Relaxed structures: Pb3Sn2SeTe4

Films of Pb3Sn2SeTe4 were cut with (001), (100) or (110) faces. Each has the bulk's composition, and bare surfaces. Indices refer to the conventional cell of the ordered crystal (I4/mmm). The in-plane lattice was held at the bulk's, and all atoms relaxed.

Pb3Sn2SeTe4 (I4/mmm), relaxed in HSE06 (our DFT code):
{"group": "I4/mmm", "cell": {"a": 4.521, "c": 31.926}, "sites": [["Pb", "2a", 0, 0, 0], ["Pb", "4e", 0, 0, 0.2011], ["Se", "2b", 0, 0, 0.5], ["Sn", "4e", 0, 0, 0.4047], ["Te", "4e", 0, 0, 0.0998], ["Te", "4e", 0, 0, 0.3036]]}

Pb3Sn2SeTe4 (I4/mmm), relaxed in PBEsol (our DFT code):
{"group": "I4/mmm", "cell": {"a": 4.465, "c": 31.571}, "sites": [["Pb", "2a", 0, 0, 0], ["Pb", "4e", 0, 0, 0.2021], ["Se", "2b", 0, 0, 0.5], ["Sn", "4e", 0, 0, 0.4053], ["Te", "4e", 0, 0, 0.1001], ["Te", "4e", 0, 0, 0.3043]]}

Pb3Sn2SeTe4 (I4/mmm), relaxed in LDA (CP2K):
{"group": "I4/mmm", "cell": {"a": 4.416, "c": 31.224}, "sites": [["Pb", "2a", 0, 0, 0], ["Pb", "4e", 0, 0, 0.2021], ["Se", "2b", 0, 0, 0.5], ["Sn", "4e", 0, 0, 0.4053], ["Te", "4e", 0, 0, 0.1], ["Te", "4e", 0, 0, 0.3036]]}

The (001) surface of Pb3Sn2SeTe4 (I4/mmm), 15.8 Å film, relaxed in HSE06 (our DFT code):
10
Lattice="4.5208 0 0 0 4.5208 0 0 0 25.7599" pbc="T T F"
Te 0 0 6.644
Pb 2.26 2.26 6.636
Sn 0 0 9.723
Te 2.26 2.26 9.681
Se 0 0 12.88
Pb 2.26 2.26 12.88
Sn 0 0 16.037
Te 2.26 2.26 16.079
Te 0 0 19.116
Pb 2.26 2.26 19.124

The (001) surface of Pb3Sn2SeTe4 (I4/mmm), 15.8 Å film, relaxed in PBEsol (our DFT code):
10
Lattice="4.4653 0 0 0 4.4653 0 0 0 25.7599" pbc="T T F"
Te 0 0 6.71
Pb 2.233 2.233 6.691
Te 2.233 2.233 9.726
Sn 0 0 9.783
Se 0 0 12.88
Pb 2.233 2.233 12.88
Sn 0 0 15.977
Te 2.233 2.233 16.034
Te 0 0 19.05
Pb 2.233 2.233 19.069

The (001) surface of Pb3Sn2SeTe4 (I4/mmm), 15.8 Å film, relaxed in r2SCAN (our DFT code):
10
Lattice="4.5302 0 0 0 4.5302 0 0 0 25.7599" pbc="T T F"
Te 0 0 6.631
Pb 2.265 2.265 6.623
Sn 0 0 9.721
Te 2.265 2.265 9.68
Se 0 0 12.88
Pb 2.265 2.265 12.88
Sn 0 0 16.039
Te 2.265 2.265 16.08
Te 0 0 19.129
Pb 2.265 2.265 19.137

The (001) surface of Pb3Sn2SeTe4 (I4/mmm), 15.8 Å film, relaxed in LDA (CP2K):
10
Lattice="4.4164 0 0 0 4.4164 0 0 0 25.7599" pbc="T T F"
Te 0 0 6.763
Pb 2.208 2.208 6.776
Sn 0 0 9.81
Te 2.208 2.208 9.77
Se 0 0 12.88
Pb 2.208 2.208 12.88
Sn 0 0 15.95
Te 2.208 2.208 15.99
Te 0 0 18.997
Pb 2.208 2.208 18.984

The (100) surface of Pb3Sn2SeTe4 (I4/mmm), 8.9 Å film, relaxed in HSE06 (our DFT code):
40
Lattice="31.9254 0 0 0 4.5208 0 0 0 19.6982" pbc="T T F"
Te 12.716 2.26 6.052
Te 19.21 2.26 6.052
Pb 15.963 2.26 6.182
Te 6.194 2.26 6.393
Te 25.731 2.26 6.393
Pb 9.405 2.26 6.483
Pb 22.52 2.26 6.483
Sn 2.933 2.26 7.036
Sn 28.993 2.26 7.036
Se 0 2.26 7.301
Se 15.963 0 7.947
Sn 12.862 0 7.986
Sn 19.063 0 7.986
Pb 6.405 0 8.411
Pb 25.52 0 8.411
Te 9.688 0 8.479
Te 22.237 0 8.479
Te 3.215 0 8.959
Te 28.71 0 8.959
Pb 0 0 9.1
Pb 15.963 2.26 10.598
Te 12.747 2.26 10.739
Te 19.178 2.26 10.739
Te 6.275 2.26 11.219
Te 25.651 2.26 11.219
Pb 9.557 2.26 11.287
Pb 22.368 2.26 11.287
Sn 3.1 2.26 11.712
Sn 28.825 2.26 11.712
Se 0 2.26 11.751
Se 15.963 0 12.398
Sn 13.03 0 12.662
Sn 18.895 0 12.662
Pb 6.558 0 13.215
Pb 25.368 0 13.215
Te 9.768 0 13.305
Te 22.157 0 13.305
Pb 0 0 13.517
Te 3.247 0 13.646
Te 28.678 0 13.646

The (100) surface of Pb3Sn2SeTe4 (I4/mmm), 8.9 Å film, relaxed in PBEsol (our DFT code):
40
Lattice="31.5715 0 0 0 4.4653 0 0 0 19.6982" pbc="T T F"
Te 12.577 2.233 6.106
Te 18.995 2.233 6.106
Te 6.119 2.233 6.404
Pb 15.786 2.233 6.421
Te 25.453 2.233 6.404
Pb 9.333 2.233 6.598
Pb 22.238 2.233 6.598
Sn 2.944 2.233 7.126
Sn 28.627 2.233 7.126
Se 0 2.233 7.167
Sn 12.722 0 8.072
Sn 18.85 0 8.072
Se 15.786 0 8.21
Pb 6.346 0 8.435
Pb 25.225 0 8.435
Te 9.593 0 8.616
Te 21.979 0 8.616
Pb 0 0 8.989
Te 3.199 0 9.084
Te 28.373 0 9.084
Te 12.587 2.233 10.615
Te 18.984 2.233 10.615
Pb 15.786 2.233 10.709
Te 6.193 2.233 11.082
Te 25.378 2.233 11.082
Pb 9.44 2.233 11.263
Pb 22.132 2.233 11.263
Se 0 2.233 11.488
Sn 3.064 2.233 11.627
Sn 28.507 2.233 11.627
Se 15.786 0 12.531
Sn 12.842 0 12.572
Sn 18.73 0 12.572
Pb 6.452 0 13.1
Pb 25.119 0 13.1
Pb 0 0 13.278
Te 9.667 0 13.295
Te 21.904 0 13.295
Te 3.209 0 13.592
Te 28.362 0 13.592

The (100) surface of Pb3Sn2SeTe4 (I4/mmm), 8.9 Å film, relaxed in LDA (CP2K):
40
Lattice="31.225 0 0 0 4.4164 0 0 0 19.6982" pbc="T T F"
Te 12.442 2.208 6.136
Te 18.783 2.208 6.136
Te 6.07 2.208 6.442
Te 25.155 2.208 6.442
Pb 15.613 2.208 6.468
Pb 9.24 2.208 6.658
Pb 21.985 2.208 6.658
Sn 2.913 2.208 7.134
Sn 28.312 2.208 7.134
Se 0 2.208 7.218
Sn 12.582 0 8.085
Sn 18.643 0 8.085
Se 15.613 0 8.227
Pb 6.275 0 8.438
Pb 24.95 0 8.438
Te 9.47 0 8.641
Te 21.755 0 8.641
Pb 0 0 9.003
Te 3.159 0 9.078
Te 28.066 0 9.078
Te 12.453 2.208 10.62
Te 18.772 2.208 10.62
Pb 15.613 2.208 10.695
Te 6.142 2.208 11.057
Te 25.083 2.208 11.057
Pb 9.338 2.208 11.26
Pb 21.887 2.208 11.26
Se 0 2.208 11.471
Sn 3.03 2.208 11.613
Sn 28.195 2.208 11.613
Se 15.613 0 12.48
Sn 12.7 0 12.564
Sn 18.525 0 12.564
Pb 6.373 0 13.04
Pb 24.852 0 13.04
Pb 0 0 13.23
Te 9.543 0 13.256
Te 21.682 0 13.256
Te 3.17 0 13.562
Te 28.055 0 13.562

The (110) surface of Pb3Sn2SeTe4 (I4/mmm), 9.5 Å film, relaxed in HSE06 (our DFT code):
30
Lattice="16.2796 -0.0036 0 -1.254 6.2691 0 0 0 19.3152" pbc="T T F"
Te 6.149 1.23 6.454
Te 12.531 2.507 6.539
Te 2.495 3.759 6.539
Te 8.877 5.036 6.454
Sn 2.943 0.589 6.638
Pb 9.334 1.867 6.558
Pb 5.692 4.399 6.558
Sn 12.083 5.677 6.638
Se 0 0 6.65
Pb -0.627 3.135 6.735
Pb 0 0 9.658
Te 3.138 0.628 9.658
Pb 6.296 1.259 9.658
Te 9.486 1.898 9.658
Sn 12.607 2.522 9.658
Se -0.627 3.135 9.658
Sn 2.418 3.744 9.658
Te 5.539 4.368 9.658
Pb 8.73 5.006 9.658
Te 11.887 5.638 9.658
Pb -0.627 3.135 12.58
Se 0 0 12.665
Sn 2.943 0.589 12.677
Sn 12.083 5.677 12.677
Pb 9.334 1.867 12.758
Te 12.531 2.507 12.776
Te 2.495 3.759 12.776
Pb 5.692 4.399 12.758
Te 6.149 1.23 12.861
Te 8.877 5.036 12.861

The (110) surface of Pb3Sn2SeTe4 (I4/mmm), 9.5 Å film, relaxed in PBEsol (our DFT code):
30
Lattice="16.0984 0.0001 0 -1.2386 6.1923 0 0 0 19.3152" pbc="T T F"
Te 6.062 1.213 6.484
Te 8.798 4.98 6.484
Pb 9.221 1.844 6.587
Te 12.381 2.477 6.569
Te 2.478 3.716 6.569
Pb 5.639 4.348 6.587
Se 0 0 6.667
Sn 2.914 0.583 6.661
Sn 11.946 5.609 6.661
Pb -0.619 3.096 6.752
Pb 0 0 9.658
Te 3.11 0.622 9.658
Pb 6.24 1.248 9.658
Te 9.394 1.879 9.658
Sn 12.487 2.498 9.658
Se -0.619 3.096 9.658
Sn 2.373 3.695 9.658
Te 5.466 4.313 9.658
Pb 8.62 4.944 9.658
Te 11.75 5.57 9.658
Se 0 0 12.648
Pb -0.619 3.096 12.563
Sn 2.914 0.583 12.654
Pb 9.221 1.844 12.728
Te 12.381 2.477 12.746
Te 2.478 3.716 12.746
Pb 5.639 4.348 12.728
Sn 11.946 5.609 12.654
Te 6.062 1.213 12.831
Te 8.798 4.98 12.831

The (110) surface of Pb3Sn2SeTe4 (I4/mmm), 9.5 Å film, relaxed in r2SCAN (our DFT code):
30
Lattice="16.3162 -0.0031 0 -1.2566 6.2822 0 0 0 19.3152" pbc="T T F"
Te 6.161 1.232 6.445
Te 8.899 5.047 6.445
Pb 9.358 1.872 6.549
Te 12.561 2.513 6.536
Te 2.498 3.766 6.536
Pb 5.702 4.407 6.549
Se 0 0 6.648
Sn 2.95 0.59 6.632
Sn 12.11 5.689 6.632
Pb -0.628 3.141 6.731
Pb 0 0 9.658
Te 3.141 0.628 9.658
Pb 6.309 1.262 9.658
Te 9.505 1.901 9.658
Sn 12.636 2.528 9.658
Se -0.628 3.141 9.658
Sn 2.424 3.752 9.658
Te 5.554 4.378 9.658
Pb 8.751 5.017 9.658
Te 11.919 5.651 9.658
Pb -0.628 3.141 12.584
Se 0 0 12.667
Sn 2.95 0.59 12.683
Sn 12.11 5.689 12.683
Pb 9.358 1.872 12.766
Te 12.561 2.513 12.78
Te 2.498 3.766 12.78
Pb 5.702 4.407 12.766
Te 6.161 1.232 12.87
Te 8.899 5.047 12.87

The (110) surface of Pb3Sn2SeTe4 (I4/mmm), 9.5 Å film, relaxed in LDA (CP2K):
30
Lattice="15.9218 0 0 -1.2251 6.1245 0 0 0 19.3152" pbc="T T F"
Te 6.021 1.204 6.526
Te 8.676 4.92 6.526
Pb 9.116 1.823 6.635
Te 12.255 2.451 6.593
Te 2.442 3.673 6.593
Pb 5.581 4.301 6.635
Se 0 0 6.712
Sn 2.877 0.576 6.682
Sn 11.819 5.549 6.682
Pb -0.613 3.062 6.794
Pb 0 0 9.658
Te 3.07 0.614 9.658
Pb 6.166 1.233 9.658
Te 9.272 1.855 9.658
Sn 12.347 2.47 9.658
Se -0.613 3.062 9.658
Sn 2.349 3.655 9.658
Te 5.425 4.27 9.658
Pb 8.531 4.891 9.658
Te 11.626 5.51 9.658
Pb -0.613 3.062 12.521
Se 0 0 12.603
Sn 2.877 0.576 12.633
Sn 11.819 5.549 12.633
Pb 9.116 1.823 12.68
Te 12.255 2.451 12.722
Te 2.442 3.673 12.722
Pb 5.581 4.301 12.68
Te 6.021 1.204 12.79
Te 8.676 4.92 12.79
